Orthorhombic Cu2PI from first principles

The starting structure is that of CuSe (Cmcm), with Se replaced by equal parts of P and I in one ordered arrangement.

VASP relaxed the cell in PBE+D3(BJ), with PBE PAW potentials (P, Cu, I), a 520 eV cutoff, Gaussian smearing of 0.1 eV.

Computing times, on virtual CPUs of a shared server
Method | k-points | One run
PBE+D3(BJ) (VASP) | 2×8×8 | 2.2 min on 6 CPUs
One run is the wall time to compute the 12-atom cell from scratch, at fixed geometry with those k-points, plus any analysis of its bands, orbitals and charges, which differs between methods.

A machine-learned potential finds that this structure, once disturbed, distorts and gains at least 104 meV per atom. The density of states is a broadened average over interpolated bands, and can be 20% or more from the value at the Fermi level itself. The formation energy's elemental references include the I2 molecule and orthorhombic P.

The crystal is orthorhombic (Amm2). Its primitive cell in extended XYZ format, in Å:
12
Lattice="16.9377 0 0 0 1.9453 3.7271 0 -1.9453 3.7271" pbc="T T T"
P 0 0 5.246
P 1.962 0 6.315
P 14.975 0 6.315
Cu 2.204 0 3.94
Cu 5.99 0 3.418
Cu 10.948 0 3.418
Cu 14.733 0 3.94
Cu 8.469 0 4.831
Cu 0 0 2.815
I 8.469 0 2.485
I 11.948 0 1.001
I 4.989 0 1.001

Property | PBE+D3(BJ)
Formation energy (eV/atom) | 0.069
Volume per atom (Å³) | 20.47
Density of states within 0.4 eV of E_F (states/eV per atom) | 0.23

It has no band gap in PBE+D3(BJ), and the states at the Fermi level are mainly Cu d and P p. Local-orbital optB88-vdW in the program SIESTA disagrees on the volume per atom, giving 22.60 Å³.

In PBE+D3(BJ) it is unstable against its elements.